Relaxed structures: ZrAl2Si

In ZrAl2Si, every Zr atom was replaced by Sc, Ti or Hf. Each began in the structure of ZrAl2Si, and the atoms and the lattice relaxed within its symmetry.

ZrAl2Si (I4/mmm), relaxed in PBEsol (our DFT code):
{"group": "I4/mmm", "cell": {"a": 3.825, "c": 8.99}, "sites": [["Al", "4d", 0, 0.5, 0.25], ["Si", "2b", 0, 0, 0.5], ["Zr", "2a", 0, 0, 0]]}

ZrAl2Si (I4/mmm), relaxed in LDA (VASP):
{"group": "I4/mmm", "cell": {"a": 3.803, "c": 8.949}, "sites": [["Al", "4d", 0, 0.5, 0.25], ["Si", "2b", 0, 0, 0.5], ["Zr", "2a", 0, 0, 0]]}

ZrAl2Si (I4/mmm), relaxed in TM (VASP):
{"group": "I4/mmm", "cell": {"a": 3.825, "c": 8.964}, "sites": [["Al", "4d", 0, 0.5, 0.25], ["Si", "2b", 0, 0, 0.5], ["Zr", "2a", 0, 0, 0]]}

ZrAl2Si (I4/mmm), relaxed in HSE06 (our DFT code):
{"group": "I4/mmm", "cell": {"a": 3.841, "c": 9.003}, "sites": [["Al", "4d", 0, 0.5, 0.25], ["Si", "2b", 0, 0, 0.5], ["Zr", "2a", 0, 0, 0]]}

ZrAl2Si (I4/mmm), relaxed in HISS+SOC (our DFT code):
{"group": "I4/mmm", "cell": {"a": 3.832, "c": 8.979}, "sites": [["Al", "4d", 0, 0.5, 0.25], ["Si", "2b", 0, 0, 0.5], ["Zr", "2a", 0, 0, 0]]}

ScAl2Si (I4/mmm), relaxed in r2SCAN (our DFT code):
{"group": "I4/mmm", "cell": {"a": 3.843, "c": 9.015}, "sites": [["Al", "4d", 0, 0.5, 0.25], ["Sc", "2a", 0, 0, 0], ["Si", "2b", 0, 0, 0.5]]}

ScAl2Si (I4/mmm), relaxed in HSE06 (our DFT code):
{"group": "I4/mmm", "cell": {"a": 3.836, "c": 9.082}, "sites": [["Al", "4d", 0, 0.5, 0.25], ["Sc", "2a", 0, 0, 0], ["Si", "2b", 0, 0, 0.5]]}

ScAl2Si (I4/mmm), relaxed in HISS+SOC (our DFT code):
{"group": "I4/mmm", "cell": {"a": 3.826, "c": 9.052}, "sites": [["Al", "4d", 0, 0.5, 0.25], ["Sc", "2a", 0, 0, 0], ["Si", "2b", 0, 0, 0.5]]}

TiAl2Si (I4/mmm), relaxed in LDA (VASP):
{"group": "I4/mmm", "cell": {"a": 3.686, "c": 8.497}, "sites": [["Al", "4d", 0, 0.5, 0.25], ["Si", "2b", 0, 0, 0.5], ["Ti", "2a", 0, 0, 0]]}

TiAl2Si (I4/mmm), relaxed in r2SCAN (our DFT code):
{"group": "I4/mmm", "cell": {"a": 3.72, "c": 8.566}, "sites": [["Al", "4d", 0, 0.5, 0.25], ["Si", "2b", 0, 0, 0.5], ["Ti", "2a", 0, 0, 0]]}

TiAl2Si (I4/mmm), relaxed in TM (VASP):
{"group": "I4/mmm", "cell": {"a": 3.706, "c": 8.523}, "sites": [["Al", "4d", 0, 0.5, 0.25], ["Si", "2b", 0, 0, 0.5], ["Ti", "2a", 0, 0, 0]]}

TiAl2Si (I4/mmm), relaxed in HSE06 (our DFT code):
{"group": "I4/mmm", "cell": {"a": 3.717, "c": 8.558}, "sites": [["Al", "4d", 0, 0.5, 0.25], ["Si", "2b", 0, 0, 0.5], ["Ti", "2a", 0, 0, 0]]}

TiAl2Si (I4/mmm), relaxed in HISS+SOC (our DFT code):
{"group": "I4/mmm", "cell": {"a": 3.703, "c": 8.512}, "sites": [["Al", "4d", 0, 0.5, 0.25], ["Si", "2b", 0, 0, 0.5], ["Ti", "2a", 0, 0, 0]]}

HfAl2Si (I4/mmm), relaxed in PBEsol (our DFT code):
{"group": "I4/mmm", "cell": {"a": 3.806, "c": 8.887}, "sites": [["Al", "4d", 0, 0.5, 0.25], ["Hf", "2a", 0, 0, 0], ["Si", "2b", 0, 0, 0.5]]}

HfAl2Si (I4/mmm), relaxed in r2SCAN (our DFT code):
{"group": "I4/mmm", "cell": {"a": 3.817, "c": 8.912}, "sites": [["Al", "4d", 0, 0.5, 0.25], ["Hf", "2a", 0, 0, 0], ["Si", "2b", 0, 0, 0.5]]}

HfAl2Si (I4/mmm), relaxed in HSE06 (our DFT code):
{"group": "I4/mmm", "cell": {"a": 3.824, "c": 8.929}, "sites": [["Al", "4d", 0, 0.5, 0.25], ["Hf", "2a", 0, 0, 0], ["Si", "2b", 0, 0, 0.5]]}

HfAl2Si (I4/mmm), relaxed in HISS+SOC (our DFT code):
{"group": "I4/mmm", "cell": {"a": 3.811, "c": 8.893}, "sites": [["Al", "4d", 0, 0.5, 0.25], ["Hf", "2a", 0, 0, 0], ["Si", "2b", 0, 0, 0.5]]}

TiAl2Si (I4/mmm), held on the lattice of ZrAl2Si, relaxed in PBEsol (our DFT code):
{"group": "I4/mmm", "cell": {"a": 3.825, "c": 8.99}, "sites": [["Al", "4d", 0, 0.5, 0.25], ["Si", "2b", 0, 0, 0.5], ["Ti", "2a", 0, 0, 0]]}

TiAl2Si (I4/mmm), held on the lattice of ZrAl2Si, relaxed in r2SCAN (our DFT code):
{"group": "I4/mmm", "cell": {"a": 3.841, "c": 9.033}, "sites": [["Al", "4d", 0, 0.5, 0.25], ["Si", "2b", 0, 0, 0.5], ["Ti", "2a", 0, 0, 0]]}

TiAl2Si (I4/mmm), held on the lattice of ZrAl2Si, relaxed in HSE06 (our DFT code):
{"group": "I4/mmm", "cell": {"a": 3.841, "c": 9.004}, "sites": [["Al", "4d", 0, 0.5, 0.25], ["Si", "2b", 0, 0, 0.5], ["Ti", "2a", 0, 0, 0]]}

TiAl2Si (I4/mmm), held on the lattice of ZrAl2Si, relaxed in HISS+SOC (our DFT code):
{"group": "I4/mmm", "cell": {"a": 3.832, "c": 8.979}, "sites": [["Al", "4d", 0, 0.5, 0.25], ["Si", "2b", 0, 0, 0.5], ["Ti", "2a", 0, 0, 0]]}
